Relaxed structures: Mg4InSb

In Mg4InSb, one Sb atom in 4 was replaced by Ga or Ge. All runs used one cell of 24 atoms, in which the atoms and the lattice relaxed.

Mg4InSb (R-3m), relaxed in PBEsol (VASP):
{"group": "R-3m", "cell": {"a": 4.752, "c": 23.82}, "sites": [["In", "3b", 0, 0, 0.5], ["Mg", "6c", 0, 0, 0.1306], ["Mg", "6c", 0, 0, 0.3824], ["Sb", "3a", 0, 0, 0]]}

Mg4InSb (R-3m), relaxed in LDA (CP2K):
{"group": "R-3m", "cell": {"a": 4.741, "c": 23.748}, "sites": [["In", "3b", 0, 0, 0.5], ["Mg", "6c", 0, 0, 0.1314], ["Mg", "6c", 0, 0, 0.3828], ["Sb", "3a", 0, 0, 0]]}

Ga substituting for Sb in Mg4InSb (R-3m), 1 in 4, relaxed in PBEsol (VASP):
{"group": "R-3m", "cell": {"a": 9.472, "c": 23.408}, "sites": [["Ga", "3a", 0, 0, 0], ["In", "3b", 0, 0, 0.5], ["In", "9d", 0, 0.5, 0.5], ["Mg", "6c", 0, 0, 0.1247], ["Mg", "6c", 0, 0, 0.3803], ["Mg", "18h", 0.003, 0.5015, 0.8709], ["Mg", "18h", 0.0224, 0.5112, 0.6217], ["Sb", "9e", 0, 0.5, 0]]}

Ga substituting for Sb in Mg4InSb (R-3m), 1 in 4, relaxed in LDA (CP2K):
{"group": "R-3m", "cell": {"a": 9.439, "c": 23.323}, "sites": [["Ga", "3a", 0, 0, 0], ["In", "3b", 0, 0, 0.5], ["In", "9d", 0, 0.5, 0.5], ["Mg", "6c", 0, 0, 0.1251], ["Mg", "6c", 0, 0, 0.3803], ["Mg", "18h", 0.0035, 0.5018, 0.8706], ["Mg", "18h", 0.0231, 0.5115, 0.6213], ["Sb", "9e", 0, 0.5, 0]]}

Ge substituting for Sb in Mg4InSb (R-3m), 1 in 4, relaxed in PBEsol (VASP):
{"group": "R-3m", "cell": {"a": 9.443, "c": 23.51}, "sites": [["Ge", "3a", 0, 0, 0], ["In", "3b", 0, 0, 0.5], ["In", "9d", 0, 0.5, 0.5], ["Mg", "6c", 0, 0, 0.1264], ["Mg", "6c", 0, 0, 0.381], ["Mg", "18h", 0.0024, 0.5012, 0.8705], ["Mg", "18h", 0.0189, 0.5094, 0.6201], ["Sb", "9e", 0, 0.5, 0]]}

Ge substituting for Sb in Mg4InSb (R-3m), 1 in 4, relaxed in LDA (CP2K):
{"group": "R-3m", "cell": {"a": 9.421, "c": 23.406}, "sites": [["Ge", "3a", 0, 0, 0], ["In", "3b", 0, 0, 0.5], ["In", "9d", 0, 0.5, 0.5], ["Mg", "6c", 0, 0, 0.1273], ["Mg", "6c", 0, 0, 0.3811], ["Mg", "18h", 0.0028, 0.5014, 0.8699], ["Mg", "18h", 0.0192, 0.5096, 0.6198], ["Sb", "9e", 0, 0.5, 0]]}
